Relaxed structures from a DFT study of As on O's site in Ga2O3 (R-3c)

They can include metastable forms and reference structures, such as a clean host or a free molecule. Learned potentials proposed many of the starting structures, and made any amorphous part.

A periodic cell (AsGa32O47, charge +5), relaxed in DD-RSH-CAM:
80
Lattice="-4.9855 -8.6352 0 -9.971 0 0 -4.9855 -2.8784 -8.9624" pbc="T T T"
Ga -14.921 -8.615 -8.692
Ga -9.924 -8.543 -8.652
Ga -7.538 -4.281 -8.676
Ga -5.009 -2.806 -8.683
Ga -12.461 -4.32 -8.597
O -13.966 -10.059 -7.874
O -8.978 -10.036 -7.896
O -16.681 -8.667 -7.93
O -11.671 -8.727 -7.925
O -14.182 -6.989 -7.881
O -6.482 -5.702 -7.931
O -11.71 -2.717 -7.851
O -6.734 -2.722 -7.938
O -9.204 -7.019 -7.804
O -11.488 -5.719 -7.786
O -9.209 -4.421 -7.802
O -14.171 -4.155 -7.623
Ga -12.435 -7.209 -7.031
Ga -7.457 -7.097 -7.034
Ga -9.962 -2.856 -7.019
Ga -17.324 -9.881 -6.63
Ga -12.46 -10.107 -6.529
Ga -14.934 -5.805 -6.5
Ga -9.958 -5.759 -6.287
As -4.659 -2.977 -5.828
O -10.7 -10.256 -5.678
O -15.723 -10.202 -5.673
O -13.179 -8.514 -5.68
O -15.94 -7.19 -5.673
O -8.241 -8.554 -5.637
O -10.939 -7.232 -5.581
O -8.196 -5.873 -5.579
O -13.225 -5.842 -5.61
O -5.766 -4.255 -5.614
O -10.749 -4.184 -5.562
O -8.435 -2.875 -5.617
Ga -14.932 -8.634 -4.962
Ga -9.935 -8.66 -4.742
Ga -7.493 -4.283 -4.701
Ga -12.356 -4.484 -4.612
Ga -12.425 -7.277 -4.222
Ga -7.466 -7.17 -4.214
Ga -9.972 -2.885 -4.218
O -6.496 -8.649 -3.455
O -14.186 -7.333 -3.454
O -9.194 -7.352 -3.376
O -8.986 -4.304 -3.351
O -11.717 -2.993 -3.378
O -4.221 -1.35 -3.378
O -9.199 -1.317 -3.437
O -11.488 -8.685 -3.346
O -11.706 -5.7 -3.322
O -6.694 -5.642 -3.328
O -3.983 -4.322 -3.347
O -6.754 -3.013 -3.284
Ga -4.998 -2.892 -2.675
Ga -9.942 -5.776 -2.564
Ga -4.95 -5.811 -2.591
Ga -2.489 -1.387 -2.609
Ga -7.531 -1.441 -2.535
Ga -14.958 -8.643 -2.278
Ga -9.952 -8.594 -1.95
Ga -12.451 -4.342 -1.899
Ga -7.515 -4.301 -1.914
O -8.205 -8.791 -1.168
O -10.727 -4.465 -1.166
O -5.687 -4.302 -1.215
O -3.357 -2.757 -1.221
O -5.883 -1.509 -1.21
O -5.692 -7.197 -1.083
O -10.705 -7.066 -1.135
O -13.487 -5.75 -1.139
O -8.464 -5.738 -1.133
O -13.339 -8.724 -1.043
O -8.244 -2.681 -1.049
O -10.806 -1.325 -1.031
Ga -12.422 -7.146 -0.39
Ga -10.006 -2.951 -0.381
Ga -7.517 -7.177 -0.347
Ga -5 -2.834 -0.046

A periodic cell (AsGa32O47, charge +4, net moment 1 μB), relaxed in DD-RSH-CAM:
80
Lattice="-4.9855 -8.6352 0 -9.971 0 0 -4.9855 -2.8784 -8.9624" pbc="T T T"
Ga -14.899 -8.62 -8.674
Ga -9.914 -8.552 -8.668
Ga -12.395 -4.371 -8.664
Ga -7.511 -4.298 -8.657
Ga -4.943 -2.853 -8.521
O -8.911 -10.008 -7.941
O -16.652 -8.681 -7.903
O -11.649 -8.742 -7.891
O -6.487 -5.724 -7.905
O -14.15 -4.467 -7.931
O -6.711 -2.735 -7.909
O -13.947 -10.072 -7.847
O -14.156 -7.052 -7.85
O -9.183 -7.042 -7.791
O -11.449 -5.754 -7.783
O -9.191 -4.434 -7.784
O -11.709 -2.753 -7.831
Ga -12.423 -7.218 -7.011
Ga -7.438 -7.115 -7.016
Ga -9.956 -2.866 -7.005
Ga -17.318 -9.9 -6.616
Ga -12.456 -10.092 -6.489
Ga -14.915 -5.791 -6.501
Ga -9.951 -5.758 -6.279
As -4.714 -2.879 -5.785
O -15.714 -10.205 -5.657
O -8.234 -8.57 -5.616
O -13.175 -8.505 -5.643
O -15.924 -7.187 -5.649
O -10.931 -7.218 -5.555
O -8.191 -5.888 -5.563
O -13.21 -5.834 -5.598
O -5.755 -4.272 -5.597
O -10.744 -4.183 -5.55
O -8.426 -2.882 -5.603
O -10.782 -10.166 -5.525
Ga -14.927 -8.633 -4.923
Ga -9.928 -8.633 -4.699
Ga -7.462 -4.294 -4.712
Ga -12.377 -4.451 -4.605
Ga -12.415 -7.256 -4.196
Ga -7.445 -7.173 -4.196
Ga -9.958 -2.894 -4.202
O -6.47 -8.634 -3.425
O -14.168 -7.337 -3.421
O -9.175 -7.339 -3.356
O -8.959 -4.318 -3.362
O -11.703 -2.989 -3.364
O -9.195 -1.315 -3.426
O -11.481 -8.657 -3.292
O -11.677 -5.679 -3.317
O -6.67 -5.651 -3.305
O -3.947 -4.341 -3.301
O -6.706 -3.02 -3.293
O -4.189 -1.302 -3.297
Ga -4.951 -2.889 -2.719
Ga -4.921 -5.816 -2.564
Ga -7.515 -1.456 -2.554
Ga -9.921 -5.765 -2.542
Ga -2.434 -1.379 -2.549
Ga -14.935 -8.642 -2.209
Ga -9.93 -8.597 -1.916
Ga -12.403 -4.337 -1.879
Ga -7.48 -4.33 -1.924
O -5.66 -4.334 -1.196
O -3.334 -2.765 -1.196
O -5.864 -1.518 -1.172
O -8.194 -8.782 -1.121
O -10.687 -7.063 -1.11
O -8.433 -5.758 -1.121
O -13.442 -5.747 -1.14
O -10.678 -4.442 -1.141
O -8.188 -2.732 -1.133
O -10.846 -1.351 -1.067
O -13.308 -8.743 -1.049
O -5.659 -7.197 -1.038
Ga -12.414 -7.156 -0.382
Ga -7.482 -7.187 -0.316
Ga -9.922 -2.908 -0.331
Ga -4.957 -2.861 -0.045

A periodic cell (AsGa32O47, charge +3), relaxed in DD-RSH-CAM:
80
Lattice="-4.9855 -8.6352 0 -9.971 0 0 -4.9855 -2.8784 -8.9624" pbc="T T T"
Ga -14.903 -8.644 -8.694
Ga -9.949 -8.559 -8.728
Ga -12.388 -4.38 -8.729
Ga -7.502 -4.321 -8.712
O -8.889 -9.969 -7.99
O -14.151 -4.549 -8.002
O -13.959 -10.095 -7.858
O -11.676 -8.762 -7.91
O -16.644 -8.682 -7.915
O -14.169 -7.083 -7.871
O -6.494 -5.752 -7.939
Ga -4.882 -2.869 -7.949
O -6.711 -2.746 -7.949
O -9.196 -7.051 -7.844
O -11.455 -5.776 -7.837
O -9.198 -4.453 -7.841
O -11.741 -2.761 -7.818
Ga -7.459 -7.129 -7.051
Ga -12.438 -7.222 -7.041
Ga -9.965 -2.898 -7.03
Ga -17.304 -9.895 -6.637
Ga -12.504 -10.081 -6.503
Ga -14.942 -5.823 -6.529
Ga -9.964 -5.784 -6.389
O -15.716 -10.216 -5.66
O -15.946 -7.212 -5.656
O -5.86 -4.325 -5.672
O -10.851 -10.106 -5.56
O -8.255 -8.601 -5.628
O -13.213 -8.501 -5.648
O -10.961 -7.215 -5.601
O -8.226 -5.93 -5.611
O -13.235 -5.832 -5.63
O -10.733 -4.215 -5.6
O -8.445 -2.898 -5.626
As -4.792 -2.896 -5.58
Ga -14.95 -8.645 -4.857
Ga -9.96 -8.604 -4.722
Ga -7.517 -4.349 -4.746
Ga -12.322 -4.527 -4.623
Ga -12.445 -7.296 -4.208
Ga -7.453 -7.205 -4.218
Ga -9.965 -2.894 -4.228
O -6.467 -8.644 -3.421
O -14.178 -7.379 -3.413
O -9.18 -7.339 -3.386
O -6.7 -5.658 -3.351
O -8.976 -4.33 -3.396
O -11.739 -3.031 -3.447
O -9.209 -1.334 -3.417
O -11.474 -8.667 -3.322
O -11.659 -5.739 -3.342
O -3.909 -4.468 -3.274
O -6.713 -3.036 -3.302
O -4.178 -1.24 -3.251
Ga -4.883 -2.925 -3.147
Ga -9.917 -5.783 -2.561
Ga -7.508 -1.457 -2.554
Ga -4.97 -5.877 -2.544
Ga -2.409 -1.411 -2.544
Ga -14.937 -8.671 -2.084
Ga -9.931 -8.625 -1.907
Ga -12.431 -4.369 -1.88
Ga -7.464 -4.349 -1.944
O -10.69 -4.467 -1.179
O -5.685 -4.406 -1.182
O -8.203 -2.776 -1.172
O -3.314 -2.779 -1.221
O -10.924 -1.45 -1.173
O -13.248 -8.788 -1.112
O -8.195 -8.774 -1.118
O -10.688 -7.085 -1.114
O -5.692 -7.126 -1.133
O -13.424 -5.78 -1.147
O -8.443 -5.773 -1.146
O -5.921 -1.476 -1.133
Ga -12.43 -7.196 -0.42
Ga -9.939 -2.921 -0.386
Ga -7.456 -7.194 -0.349
Ga -4.968 -2.877 -0.182

A periodic cell (AsGa32O47, charge +2, net moment 1 μB), relaxed in DD-RSH-CAM:
80
Lattice="-4.9855 -8.6352 0 -9.971 0 0 -4.9855 -2.8784 -8.9624" pbc="T T T"
Ga -12.507 -4.455 -8.762
Ga -14.982 -8.638 -8.65
Ga -10.052 -8.612 -8.699
Ga -7.544 -4.33 -8.748
O -9.13 -10.113 -8.038
O -9.262 -7.048 -7.863
O -6.52 -5.706 -7.868
O -14.246 -4.487 -7.887
O -9.239 -4.457 -7.862
O -6.844 -2.755 -7.909
O -14.018 -10.086 -7.841
O -11.749 -8.78 -7.841
O -16.738 -8.688 -7.816
O -14.224 -7.081 -7.82
O -11.51 -5.795 -7.834
O -11.778 -2.994 -7.703
Ga -5.166 -2.883 -7.206
Ga -7.554 -7.008 -7.057
Ga -12.479 -7.217 -6.999
Ga -9.849 -2.921 -6.956
Ga -12.461 -10.053 -6.429
Ga -14.936 -5.783 -6.421
Ga -9.996 -5.772 -6.426
As -12.858 -2.838 -6.259
Ga -17.005 -9.405 -6.119
O -10.675 -10.255 -5.645
O -13.142 -8.514 -5.558
O -15.926 -7.236 -5.601
O -10.931 -7.208 -5.574
O -13.212 -5.96 -5.573
O -8.233 -5.815 -5.632
O -5.69 -4.17 -5.614
O -8.395 -2.877 -5.595
O -15.43 -10.123 -5.548
O -8.296 -8.261 -5.543
O -10.645 -4.201 -5.544
Ga -9.978 -8.672 -4.76
Ga -7.469 -4.318 -4.792
Ga -14.82 -8.554 -4.656
Ga -12.365 -4.525 -4.618
Ga -12.404 -7.258 -4.171
Ga -7.51 -7.152 -4.129
Ga -9.924 -2.865 -4.123
Ga -5.107 -2.928 -4.119
O -4.176 -1.399 -3.521
O -6.515 -8.649 -3.411
O -6.717 -5.607 -3.382
O -4.005 -4.317 -3.398
O -11.689 -3.028 -3.361
O -11.442 -8.68 -3.338
O -14.151 -7.328 -3.318
O -9.242 -7.327 -3.286
O -11.7 -5.696 -3.294
O -8.988 -4.328 -3.337
O -6.775 -3.015 -3.345
O -9.198 -1.3 -3.294
Ga -2.507 -1.443 -2.574
Ga -4.992 -5.765 -2.534
Ga -9.963 -5.748 -2.495
Ga -7.483 -1.44 -2.517
Ga -14.974 -8.652 -1.899
Ga -10.029 -8.59 -1.894
Ga -12.483 -4.303 -1.891
Ga -7.509 -4.342 -1.949
O -8.286 -8.787 -1.169
O -5.817 -7.075 -1.19
O -13.219 -8.794 -1.1
O -8.503 -5.768 -1.109
O -13.488 -5.723 -1.138
O -10.755 -4.463 -1.103
O -5.775 -4.454 -1.135
O -8.272 -2.79 -1.124
O -3.291 -2.752 -1.143
O -5.978 -1.464 -1.135
O -10.992 -1.448 -1.139
O -10.819 -7.096 -1.004
Ga -12.592 -7.17 -0.285
Ga -7.531 -7.211 -0.326
Ga -10.018 -2.895 -0.297
Ga -5.016 -2.895 -0.292

A periodic cell (AsGa32O47, charge +1), relaxed in DD-RSH-CAM:
80
Lattice="-4.9855 -8.6352 0 -9.971 0 0 -4.9855 -2.8784 -8.9624" pbc="T T T"
Ga -10.073 -8.557 -8.728
Ga -12.519 -4.451 -8.746
Ga -7.519 -4.32 -8.727
Ga -14.983 -8.658 -8.638
O -9.151 -10.008 -8.118
O -11.762 -8.769 -7.854
O -9.245 -7.032 -7.859
O -6.532 -5.725 -7.866
O -14.271 -4.545 -7.941
O -9.225 -4.447 -7.863
O -6.79 -2.748 -7.897
O -14.019 -10.112 -7.835
O -16.733 -8.72 -7.787
O -14.23 -7.111 -7.818
O -11.505 -5.798 -7.834
O -11.81 -3.018 -7.662
Ga -5.069 -2.808 -7.224
Ga -12.491 -7.217 -6.997
Ga -7.53 -7.046 -7.038
Ga -9.897 -2.937 -6.939
Ga -12.462 -10.07 -6.429
Ga -14.94 -5.759 -6.427
Ga -9.973 -5.791 -6.425
As -12.976 -2.908 -6.199
Ga -17.082 -9.519 -6.119
O -10.712 -10.225 -5.618
O -13.15 -8.527 -5.562
O -15.92 -7.217 -5.596
O -10.926 -7.219 -5.578
O -13.209 -5.977 -5.581
O -8.221 -5.839 -5.618
O -5.724 -4.196 -5.579
O -8.396 -2.878 -5.586
O -15.452 -10.128 -5.549
O -8.288 -8.28 -5.54
O -10.563 -4.238 -5.526
Ga -9.983 -8.674 -4.751
Ga -7.473 -4.327 -4.791
Ga -14.836 -8.554 -4.682
Ga -12.322 -4.493 -4.663
Ga -12.414 -7.249 -4.185
Ga -7.499 -7.154 -4.136
Ga -9.911 -2.867 -4.124
Ga -5.115 -2.932 -4.139
O -4.18 -1.401 -3.509
O -6.516 -8.652 -3.414
O -6.718 -5.609 -3.366
O -4.006 -4.304 -3.396
O -11.451 -8.663 -3.324
O -14.155 -7.33 -3.332
O -9.238 -7.326 -3.284
O -11.687 -5.685 -3.325
O -8.978 -4.331 -3.326
O -11.65 -3.026 -3.311
O -6.772 -3.007 -3.333
O -9.196 -1.297 -3.299
Ga -4.975 -5.754 -2.555
Ga -2.505 -1.445 -2.565
Ga -9.966 -5.745 -2.492
Ga -7.485 -1.436 -2.509
Ga -7.504 -4.344 -1.951
Ga -14.979 -8.643 -1.912
Ga -10.027 -8.584 -1.89
Ga -12.476 -4.279 -1.924
O -8.283 -8.778 -1.16
O -5.831 -7.065 -1.226
O -13.471 -5.695 -1.186
O -13.227 -8.786 -1.1
O -8.502 -5.773 -1.107
O -10.756 -4.472 -1.097
O -5.769 -4.429 -1.129
O -8.262 -2.793 -1.136
O -3.285 -2.736 -1.139
O -10.991 -1.44 -1.138
O -5.976 -1.448 -1.124
O -10.826 -7.094 -1
Ga -7.518 -7.21 -0.32
Ga -12.613 -7.144 -0.291
Ga -10.014 -2.905 -0.304
Ga -5.002 -2.864 -0.283

A periodic cell (AsGa32O47, net moment 1 μB), relaxed in DD-RSH-CAM:
80
Lattice="-4.9855 -8.6352 0 -9.971 0 0 -4.9855 -2.8784 -8.9624" pbc="T T T"
Ga -14.94 -8.615 -8.692
Ga -9.994 -8.595 -8.694
Ga -12.467 -4.306 -8.66
Ga -7.497 -4.313 -8.715
O -9.036 -10.019 -7.967
O -13.979 -10.061 -7.858
O -16.676 -8.66 -7.866
O -11.727 -8.744 -7.866
O -9.214 -7.032 -7.861
O -6.499 -5.717 -7.864
O -9.204 -4.442 -7.87
O -11.635 -2.737 -7.927
O -6.781 -2.735 -7.887
O -14.207 -7.056 -7.844
O -11.493 -5.738 -7.821
O -14.218 -4.433 -7.842
Ga -5.095 -2.777 -7.132
Ga -12.473 -7.199 -7.02
Ga -7.483 -7.079 -7.018
Ga -9.94 -2.897 -7.029
Ga -17.202 -9.764 -6.477
Ga -9.948 -5.799 -6.461
Ga -12.515 -10.054 -6.429
Ga -14.954 -5.726 -6.409
O -10.814 -10.163 -5.631
O -15.554 -10.146 -5.624
O -13.22 -8.518 -5.587
O -8.235 -8.391 -5.615
O -15.925 -7.184 -5.601
O -10.94 -7.213 -5.603
O -13.218 -6.005 -5.591
O -8.235 -5.88 -5.618
O -10.575 -4.251 -5.58
O -5.832 -4.237 -5.573
As -13.268 -2.88 -5.611
O -8.447 -2.88 -5.602
Ga -9.969 -8.671 -4.797
Ga -7.531 -4.342 -4.777
Ga -14.931 -8.595 -4.742
Ga -12.223 -4.626 -4.723
Ga -12.467 -7.313 -4.188
Ga -7.487 -7.195 -4.186
Ga -9.94 -2.86 -4.175
Ga -5.098 -2.983 -4.077
O -6.508 -8.656 -3.386
O -9.219 -7.336 -3.359
O -4.245 -1.329 -3.37
O -11.483 -8.675 -3.343
O -14.196 -7.356 -3.343
O -11.693 -5.73 -3.335
O -6.744 -5.646 -3.338
O -8.994 -4.332 -3.348
O -11.631 -3.021 -3.275
O -6.781 -3.02 -3.319
O -9.205 -1.312 -3.334
O -4.048 -4.371 -3.244
Ga -9.954 -5.779 -2.513
Ga -5.008 -5.797 -2.512
Ga -2.495 -1.453 -2.546
Ga -7.496 -1.445 -2.491
Ga -9.98 -8.636 -1.952
Ga -14.972 -8.653 -1.947
Ga -12.493 -4.306 -1.923
Ga -7.493 -4.324 -1.937
O -5.774 -7.078 -1.16
O -13.234 -8.782 -1.122
O -8.244 -8.76 -1.145
O -10.739 -7.067 -1.124
O -13.436 -5.758 -1.122
O -8.472 -5.758 -1.121
O -10.736 -4.454 -1.118
O -5.771 -4.44 -1.087
O -8.244 -2.76 -1.099
O -3.264 -2.738 -1.122
O -5.97 -1.451 -1.134
O -10.958 -1.43 -1.109
Ga -12.495 -7.211 -0.318
Ga -7.493 -7.192 -0.307
Ga -9.98 -2.88 -0.291
Ga -5.001 -2.864 -0.296

A periodic cell (AsGa32O47, charge -1), relaxed in DD-RSH-CAM:
80
Lattice="-4.9855 -8.6352 0 -9.971 0 0 -4.9855 -2.8784 -8.9624" pbc="T T T"
Ga -14.948 -8.634 -8.686
Ga -9.989 -8.586 -8.697
Ga -12.466 -4.309 -8.654
Ga -7.488 -4.311 -8.711
O -9.036 -10.005 -8.005
O -11.725 -8.741 -7.878
O -9.216 -7.031 -7.856
O -6.518 -5.748 -7.885
O -14.239 -4.52 -7.947
O -9.2 -4.441 -7.866
O -11.621 -2.741 -7.947
O -6.743 -2.742 -7.878
O -13.969 -10.068 -7.849
O -16.675 -8.689 -7.831
O -14.209 -7.092 -7.848
O -11.496 -5.743 -7.818
Ga -5.025 -2.832 -7.177
Ga -12.479 -7.21 -7.021
Ga -7.484 -7.098 -7.01
Ga -9.945 -2.894 -7.027
Ga -9.945 -5.797 -6.453
Ga -12.486 -10.064 -6.419
Ga -17.242 -9.803 -6.431
Ga -14.962 -5.736 -6.434
O -15.56 -10.158 -5.617
O -10.826 -10.107 -5.611
O -13.223 -8.527 -5.589
O -8.245 -8.374 -5.603
O -15.927 -7.195 -5.602
O -10.942 -7.203 -5.603
O -13.23 -6.027 -5.606
O -8.235 -5.872 -5.617
O -5.843 -4.29 -5.6
O -10.575 -4.241 -5.59
As -13.376 -2.879 -5.596
O -8.439 -2.88 -5.603
Ga -9.976 -8.66 -4.774
Ga -14.932 -8.6 -4.751
Ga -12.255 -4.599 -4.784
Ga -7.501 -4.331 -4.788
Ga -12.472 -7.297 -4.196
Ga -7.494 -7.184 -4.187
Ga -9.946 -2.864 -4.178
Ga -5.024 -2.925 -4.021
O -6.512 -8.649 -3.389
O -9.223 -7.298 -3.358
O -11.694 -5.701 -3.374
O -8.984 -4.324 -3.359
O -11.504 -8.646 -3.322
O -14.2 -7.359 -3.348
O -6.742 -5.649 -3.328
O -11.618 -3.012 -3.254
O -6.742 -3.013 -3.328
O -9.203 -1.314 -3.339
O -4.27 -1.235 -3.255
O -4.053 -4.388 -3.199
Ga -2.496 -1.447 -2.551
Ga -9.963 -5.759 -2.522
Ga -5.005 -5.808 -2.507
Ga -7.488 -1.447 -2.494
Ga -14.97 -8.657 -1.955
Ga -7.483 -4.333 -1.95
Ga -9.975 -8.625 -1.923
Ga -12.498 -4.304 -1.946
O -5.772 -7.08 -1.169
O -13.238 -8.785 -1.125
O -8.234 -8.74 -1.106
O -10.741 -7.057 -1.121
O -13.417 -5.758 -1.121
O -8.47 -5.759 -1.122
O -10.738 -4.463 -1.125
O -5.77 -4.438 -1.074
O -8.235 -2.779 -1.139
O -3.268 -2.734 -1.119
O -5.98 -1.451 -1.114
O -10.966 -1.429 -1.126
Ga -12.499 -7.212 -0.301
Ga -7.482 -7.184 -0.293
Ga -9.973 -2.891 -0.319
Ga -4.998 -2.86 -0.288

A periodic cell (AsGa32O47, charge +3), relaxed in r2SCAN:
80
Lattice="-4.9855 -8.6352 0 -9.971 0 0 -4.9855 -2.8784 -8.9624" pbc="T T T"
Ga -14.907 -8.649 -8.691
Ga -9.959 -8.56 -8.722
Ga -12.389 -4.377 -8.721
Ga -7.502 -4.331 -8.708
O -8.896 -9.966 -7.968
O -14.152 -4.558 -7.984
O -13.961 -10.099 -7.856
O -11.682 -8.77 -7.907
O -16.648 -8.693 -7.91
O -14.168 -7.088 -7.875
O -6.489 -5.763 -7.944
Ga -4.894 -2.874 -7.929
O -6.723 -2.753 -7.93
O -9.198 -7.055 -7.842
O -11.456 -5.777 -7.836
O -9.199 -4.457 -7.841
O -11.747 -2.768 -7.814
Ga -7.459 -7.143 -7.057
Ga -12.439 -7.223 -7.045
Ga -9.964 -2.9 -7.03
Ga -17.325 -9.92 -6.614
Ga -12.491 -10.088 -6.494
Ga -14.944 -5.826 -6.529
Ga -9.963 -5.78 -6.391
O -15.947 -7.212 -5.653
O -5.831 -4.322 -5.674
O -15.721 -10.223 -5.649
O -10.826 -10.109 -5.557
O -8.256 -8.6 -5.618
O -13.205 -8.504 -5.644
O -10.961 -7.214 -5.607
O -8.216 -5.924 -5.617
O -13.237 -5.834 -5.64
O -10.739 -4.206 -5.61
O -8.443 -2.898 -5.626
As -4.718 -2.895 -5.575
Ga -14.949 -8.644 -4.855
Ga -7.501 -4.339 -4.755
Ga -9.961 -8.599 -4.726
Ga -12.346 -4.501 -4.646
Ga -12.443 -7.282 -4.207
Ga -7.452 -7.203 -4.216
Ga -9.964 -2.893 -4.225
O -6.465 -8.641 -3.42
O -14.177 -7.376 -3.415
O -9.178 -7.335 -3.383
O -6.703 -5.651 -3.353
O -8.976 -4.327 -3.401
O -11.747 -3.024 -3.449
O -9.209 -1.331 -3.416
O -11.469 -8.657 -3.318
O -11.662 -5.728 -3.349
O -3.916 -4.472 -3.297
O -6.722 -3.029 -3.322
O -4.177 -1.231 -3.27
Ga -4.892 -2.92 -3.166
Ga -9.919 -5.78 -2.568
Ga -7.508 -1.448 -2.558
Ga -4.977 -5.878 -2.545
Ga -2.407 -1.413 -2.547
Ga -14.935 -8.67 -2.068
Ga -9.933 -8.621 -1.904
Ga -12.428 -4.371 -1.888
Ga -7.469 -4.35 -1.948
O -10.687 -4.473 -1.184
O -5.69 -4.41 -1.186
O -8.2 -2.772 -1.172
O -3.31 -2.779 -1.223
O -10.923 -1.457 -1.169
O -13.245 -8.787 -1.107
O -8.194 -8.781 -1.12
O -10.687 -7.08 -1.112
O -5.697 -7.126 -1.127
O -13.434 -5.778 -1.146
O -8.447 -5.774 -1.147
O -5.924 -1.469 -1.134
Ga -12.43 -7.195 -0.414
Ga -9.937 -2.928 -0.387
Ga -7.463 -7.195 -0.349
Ga -4.969 -2.879 -0.198

A periodic cell (AsGa32O47, charge +4, atomic moments summing to 0.7 μB), relaxed in r2SCAN:
80
Lattice="-4.9855 -8.6352 0 -9.971 0 0 -4.9855 -2.8784 -8.9624" pbc="T T T"
Ga -14.914 -8.632 -8.651
Ga -12.401 -4.38 -8.652
Ga -9.915 -8.579 -8.638
Ga -7.517 -4.316 -8.643
Ga -4.963 -2.878 -8.47
O -8.945 -10.055 -7.878
O -16.669 -8.732 -7.875
O -11.662 -8.742 -7.903
O -6.49 -5.748 -7.915
O -14.149 -4.453 -7.875
O -6.72 -2.744 -7.888
O -13.947 -10.077 -7.841
O -14.164 -7.052 -7.849
O -9.182 -7.062 -7.774
O -11.455 -5.763 -7.776
O -9.196 -4.444 -7.772
O -11.707 -2.772 -7.845
Ga -12.435 -7.222 -7.009
Ga -7.425 -7.159 -7.006
Ga -9.96 -2.86 -7.004
Ga -17.399 -9.986 -6.561
Ga -12.43 -10.106 -6.483
Ga -14.917 -5.754 -6.496
Ga -9.935 -5.755 -6.282
O -5.776 -4.209 -5.698
O -15.737 -10.221 -5.639
O -10.707 -10.11 -5.629
O -13.167 -8.515 -5.636
O -8.222 -8.548 -5.598
O -15.911 -7.171 -5.64
O -10.94 -7.201 -5.559
O -8.177 -5.882 -5.564
O -13.216 -5.835 -5.592
O -10.735 -4.18 -5.56
O -8.425 -2.874 -5.603
As -4.66 -2.869 -5.378
Ga -14.934 -8.639 -4.922
Ga -9.931 -8.595 -4.708
Ga -7.451 -4.288 -4.73
Ga -12.352 -4.462 -4.616
Ga -12.423 -7.26 -4.187
Ga -7.434 -7.17 -4.191
Ga -9.953 -2.891 -4.2
O -6.463 -8.635 -3.42
O -14.167 -7.343 -3.417
O -8.961 -4.316 -3.359
O -11.709 -2.999 -3.365
O -9.195 -1.316 -3.425
O -11.466 -8.659 -3.295
O -9.167 -7.333 -3.349
O -11.674 -5.694 -3.304
O -6.665 -5.635 -3.314
O -3.937 -4.381 -3.292
O -6.717 -3.007 -3.324
O -4.172 -1.288 -3.306
Ga -4.951 -2.895 -2.683
Ga -7.516 -1.447 -2.552
Ga -9.918 -5.766 -2.535
Ga -4.934 -5.841 -2.534
Ga -2.421 -1.385 -2.538
Ga -14.927 -8.647 -2.186
Ga -9.925 -8.596 -1.908
Ga -12.407 -4.36 -1.87
Ga -7.489 -4.33 -1.93
O -5.664 -4.324 -1.206
O -3.336 -2.776 -1.194
O -5.86 -1.528 -1.181
O -8.19 -8.791 -1.11
O -10.681 -7.066 -1.099
O -13.449 -5.766 -1.101
O -8.439 -5.755 -1.121
O -10.683 -4.459 -1.131
O -8.191 -2.729 -1.119
O -10.852 -1.363 -1.06
O -13.298 -8.753 -1.046
O -5.668 -7.181 -1.043
Ga -12.402 -7.176 -0.346
Ga -7.491 -7.182 -0.314
Ga -9.929 -2.923 -0.323
Ga -4.962 -2.879 -0.036

A periodic cell (AsGa32O47, charge +2, atomic moments summing to 0.8 μB), relaxed in r2SCAN:
80
Lattice="-4.9855 -8.6352 0 -9.971 0 0 -4.9855 -2.8784 -8.9624" pbc="T T T"
Ga -14.951 -8.635 -8.708
Ga -9.974 -8.632 -8.666
Ga -7.486 -4.315 -8.681
Ga -12.471 -4.314 -8.633
O -13.975 -10.057 -7.866
O -16.693 -8.695 -7.917
O -14.23 -7.057 -7.902
O -9.17 -7.063 -7.891
O -6.46 -5.709 -7.859
O -9.205 -4.459 -7.903
O -6.776 -2.739 -7.856
O -8.986 -10.08 -7.806
O -11.695 -8.787 -7.822
O -11.501 -5.744 -7.784
O -11.691 -2.728 -7.837
O -14.145 -4.371 -7.696
Ga -12.494 -7.245 -7.069
Ga -9.921 -2.889 -7.075
Ga -5.098 -2.839 -7.082
Ga -7.429 -7.134 -7.039
Ga -17.35 -9.875 -6.569
Ga -9.853 -5.841 -6.533
Ga -12.451 -10.078 -6.414
Ga -14.973 -5.726 -6.437
O -15.626 -10.195 -5.663
O -10.673 -10.231 -5.587
O -13.218 -8.577 -5.579
O -8.236 -8.434 -5.637
O -15.924 -7.19 -5.625
O -10.951 -7.163 -5.599
O -13.296 -6.134 -5.64
O -8.163 -5.88 -5.642
O -10.448 -4.261 -5.634
O -5.689 -4.141 -5.566
O -8.403 -2.881 -5.613
Ga -12.062 -4.936 -5.091
As -12.892 -2.896 -4.968
Ga -14.976 -8.622 -4.778
Ga -9.955 -8.612 -4.786
Ga -7.477 -4.333 -4.779
Ga -7.491 -7.174 -4.203
Ga -9.874 -2.847 -4.233
Ga -12.528 -7.366 -4.145
Ga -5.159 -2.871 -4.004
O -11.776 -2.794 -3.491
O -6.524 -8.603 -3.37
O -9.237 -7.31 -3.382
O -11.76 -5.682 -3.384
O -6.762 -5.605 -3.361
O -9.024 -4.308 -3.358
O -11.494 -8.688 -3.342
O -14.243 -7.339 -3.34
O -6.844 -2.998 -3.305
O -9.247 -1.297 -3.342
O -4.271 -1.268 -3.315
O -4.133 -4.28 -3.19
Ga -9.996 -5.753 -2.557
Ga -5.056 -5.778 -2.509
Ga -7.544 -1.427 -2.466
Ga -2.528 -1.316 -2.442
Ga -12.569 -4.335 -1.977
Ga -14.984 -8.618 -1.946
Ga -10.011 -8.617 -1.937
Ga -7.528 -4.305 -1.912
O -10.802 -4.42 -1.226
O -13.258 -8.769 -1.097
O -8.272 -8.73 -1.108
O -10.758 -7.05 -1.14
O -5.772 -7.063 -1.104
O -13.484 -5.784 -1.112
O -8.5 -5.749 -1.13
O -5.809 -4.445 -1.059
O -8.277 -2.731 -1.071
O -3.241 -2.725 -1.141
O -10.961 -1.412 -1.101
O -6 -1.43 -1.103
Ga -12.484 -7.208 -0.346
Ga -7.507 -7.171 -0.295
Ga -10.019 -2.91 -0.333
Ga -4.996 -2.868 -0.339
